Computed properties of Fe6In2N (Fm-3m)

Fe6In2N was modelled from Sc6In2N (Fm-3m) by replacing Sc by La, then replacing La by Fe.

We optimised the atoms and lattice with plane-wave PBEsol in VASP, keeping the symmetry. We then ran the hybrid HSE06 (VASP) and v2-sregTM (VASP) on the result. For comparison we relaxed it with the machine-learned potential MACE-MPA-0.

Computing times, on virtual CPUs of a shared AMD EPYC server
Method | k-points | One run
PBEsol (VASP) | 5×5×5 | 52 s on 2 CPUs
v2-sregTM (VASP) | 5×5×5 | 2.2 min on 1 CPU
r2SCAN (VASP) | 5×5×5 | 72 s on 8 CPUs
HSE06 (VASP) | 6×6×6 | 40 min on 16 CPUs
MACE-MPA-0 | n/a | under 1 s on 1 CPU
One run is the wall time to compute the 9-atom cell from scratch, at fixed geometry with those k-points, plus any analysis of its bands, orbitals and charges, which differs between methods. HSE06 (VASP) takes its exact exchange from every second k-point along each axis.

A machine-learned potential finds that this structure, once disturbed, distorts and gains at least 10 meV per atom. HSE06 tends to make a metal's bands too wide and its moments too large, so a GGA is often nearer to measurement. v2-sregTM is a simplified and regularised form of Tao and Mo's meta-GGA. The density of states is a broadened average over interpolated bands, and can be 20% or more from the value at the Fermi level itself. The spins were started parallel, and another order may lie lower.

Property | Method and value
Formation energy (eV/atom) | PBEsol gives 0.011, MACE-MPA-0 gives 0.070
Spin moment per atom (μB) | PBEsol gives 1.11, HSE06 gives 1.83, v2-sregTM gives 1.30
Volume per atom (Å³) | PBEsol gives 11.79, MACE-MPA-0 gives 12.50
Bulk modulus (GPa) | MACE-MPA-0 gives 161
Density of states at E_F (states/eV per atom) | HSE06 gives 0.30

It has no band gap in PBEsol. It has none in HSE06 either.

At 0 K, MACE-MPA-0 finds no imaginary vibration in a supercell of 72 atoms.

data_Fe6In2N
_symmetry_space_group_name_H-M 'Fm-3m'
_symmetry_Int_Tables_number 225
_cell_length_a 7.516
_cell_length_b 7.516
_cell_length_c 7.516
_cell_angle_alpha 90
_cell_angle_beta 90
_cell_angle_gamma 90
loop_
_atom_site_label
_atom_site_fract_x
_atom_site_fract_y
_atom_site_fract_z
N1 0 0 0
Fe1 0 0 0.2573
In1 0.25 0.25 0.25